Relaxed structures: Fe2GeO5

Films of Fe2GeO5 were cut with (001) or (010) faces. Each has the bulk's composition, and bare surfaces. Indices refer to the conventional cell of the ordered crystal (Cmcm). The in-plane lattice was held at the bulk's, and all atoms relaxed.

The (010) surface of Fe2GeO5 (Cmcm), 9.8 Å film, spin-polarized, relaxed in r2SCAN:
32
Lattice="9.7036 0 0 0 3.722 0 0 0 21.4293" pbc="T T F"
O 5.898 0 6.311
O 8.657 0 6.311
Fe 0.46 0 7.314
Fe 4.391 0 7.314
Ge 7.278 0 7.428
O 0.975 1.861 7.533
O 3.877 1.861 7.533
O 7.278 1.861 8.118
O 2.426 0 8.402
Ge 2.426 1.861 8.781
O 5.714 0 8.87
O 8.842 0 8.87
Fe 5.602 1.861 9.478
Fe 8.954 1.861 9.478
O 1.128 1.861 10.106
O 3.724 1.861 10.106
O 5.98 1.861 11.323
O 8.576 1.861 11.323
Fe 0.75 1.861 11.951
Fe 4.102 1.861 11.951
O 0.862 0 12.559
O 3.99 0 12.559
Ge 7.278 1.861 12.648
O 7.278 0 13.028
O 2.426 1.861 13.311
O 5.826 1.861 13.896
O 8.729 1.861 13.896
Ge 2.426 0 14.001
Fe 5.312 0 14.116
Fe 9.243 0 14.116
O 1.046 0 15.118
O 3.806 0 15.118

The (010) surface of Fe2GeO5 (Cmcm), 9.8 Å film, spin-polarized, relaxed in PBEsol:
32
Lattice="9.4494 0 0 0 3.723 0 0 0 21.4293" pbc="T T F"
O 5.684 0 6.442
O 8.49 0 6.442
Fe 0.53 0 7.339
Fe 4.195 0 7.339
O 0.892 1.861 7.443
O 3.833 1.861 7.443
Ge 7.087 0 7.627
O 2.362 0 8.214
O 7.087 1.861 8.217
Ge 2.362 1.861 8.744
O 5.608 0 8.974
O 8.566 0 8.974
Fe 5.49 1.861 9.497
Fe 8.684 1.861 9.497
O 1.087 1.861 10.039
O 3.637 1.861 10.039
O 5.812 1.861 11.39
O 8.362 1.861 11.39
Fe 0.765 1.861 11.932
Fe 3.96 1.861 11.932
O 0.883 0 12.455
O 3.842 0 12.455
Ge 7.087 1.861 12.685
O 7.087 0 13.215
O 2.362 1.861 13.212
Ge 2.362 0 13.802
O 5.617 1.861 13.986
O 8.557 1.861 13.986
Fe 5.255 0 14.09
Fe 8.92 0 14.09
O 0.96 0 14.988
O 3.765 0 14.988
